Li3MgMo2Pd18 (I4mm)

This crystal was derived from Mg2WPd9 (P4/mmm) by replacing 75% of the Mg by Li in an ordered pattern, then replacing W by Mo.

The geometry is from r2SCAN (our DFT code, 500 eV cutoff) under symmetry constraints. Values from PBEsol (our DFT code) and the machine-learned potential SevenNet-0 follow a separate relaxation.

Computing times, on virtual CPUs of a shared AMD EPYC server
Method | k-points | One run
r2SCAN (our DFT code) | 6×6×6 | 3.1 min on 2 CPUs
r2SCAN (VASP) | 6×6×6 | not given
PBEsol (our DFT code) | 6×6×6 | 1.9 min on 2 CPUs
r2SCAN+rVV10 (our DFT code) | 6×6×6 | 2 min on 2 CPUs
SevenNet-0 | n/a | under 1 s on 1 CPU
One run is the wall time to compute the 24-atom cell from scratch, at fixed geometry with those k-points, plus any analysis of its bands, orbitals and charges, which differs between methods.

The density of states is a broadened average over interpolated bands, and can be 20% or more from the value at the Fermi level itself.

data_Li3MgMo2Pd18
_symmetry_space_group_name_H-M 'I4mm'
_symmetry_Int_Tables_number 107
_cell_length_a 5.503
_cell_length_b 5.503
_cell_length_c 23.282
_cell_angle_alpha 90
_cell_angle_beta 90
_cell_angle_gamma 90
loop_
_atom_site_label
_atom_site_fract_x
_atom_site_fract_y
_atom_site_fract_z
Li1 0 0 0.1687
Li2 0 0 0.6697
Li3 0 0 0.3301
Mg1 0 0 0.8304
Pd1 0 0.5 0.0006
Pd2 0.2489 0.2489 0.2488
Pd3 0 0.5 0.1654
Pd4 0 0.5 0.334
Pd5 0.2496 0.2496 0.0819
Pd6 0.2501 0.2501 0.4192
Mo1 0 0 0.0006
Mo2 0 0 0.5008

At 0 K, SevenNet-0 finds no imaginary vibration at the zone centre.

Property | Method and value
Formation energy (eV/atom) | r2SCAN gives −0.225, PBEsol gives −0.230, SevenNet-0 gives −0.288
Volume per atom (Å³) | r2SCAN gives 14.69, PBEsol gives 14.36, SevenNet-0 gives 15.15
Bulk modulus (GPa) | SevenNet-0 gives 133
Density of states within 0.4 eV of E_F (states/eV per atom) | r2SCAN gives 0.84, PBEsol gives 0.89

It has no band gap in r2SCAN, and the states at the Fermi level are mainly Pd d.